RhAg6Au2 (Immm)

This crystal was modelled from RhAu8 (I4/mmm) by replacing 75% of the Au by Ag in an ordered pattern.

The geometry is from r2SCAN (VASP, 450 eV cutoff) under symmetry constraints. Values from PBEsol (GPAW) and the machine-learned potential PET-OMat-S follow a separate relaxation.

Computing times, on virtual CPUs of a shared Intel Xeon server
Method | k-points | One run
r2SCAN (VASP) | 8×8×8 | not given
r2SCAN (GPAW) | 8×8×8 | 9.4 min on 8 CPUs
PBEsol (GPAW) | 8×8×8 | 2.8 min on 8 CPUs
PET-OMat-S | n/a | under 1 s on 1 CPU
One run is the wall time to compute the 9-atom cell from scratch, at fixed geometry with those k-points, plus any analysis of its bands, orbitals and charges, which differs between methods.

The density of states is a broadened average over interpolated bands, and can be 20% or more from the value at the Fermi level itself.

The crystal is orthorhombic (Immm). Its primitive cell in extended XYZ format, in Å:
9
Lattice="2.0758 -4.3069 4.2605 2.0758 4.3069 -4.2605 -2.0758 4.3069 4.2605" pbc="T T T"
Rh 0 0 0
Ag 0 2.891 2.863
Ag 2.076 1.416 1.397
Ag 2.076 1.416 -1.397
Ag 0 2.891 5.658
Ag 0 2.853 0
Ag 0 5.761 0
Au 0 0 2.803
Au 0 0 5.718

Formation energy (eV/atom): r2SCAN gives 0.029, PBEsol gives 0.046, PET-OMat-S gives 0.027
Volume per atom (Å³): r2SCAN gives 16.93, PBEsol gives 16.41, PET-OMat-S gives 17.37
Bulk modulus (GPa): PET-OMat-S gives 105
Density of states within 0.4 eV of E_F (states/eV per atom): r2SCAN gives 0.41, PBEsol gives 0.46

It has no band gap in r2SCAN.

At 0 K, PET-OMat-S finds no imaginary vibration in a supercell of 72 atoms. In r2SCAN it is unstable against its elements.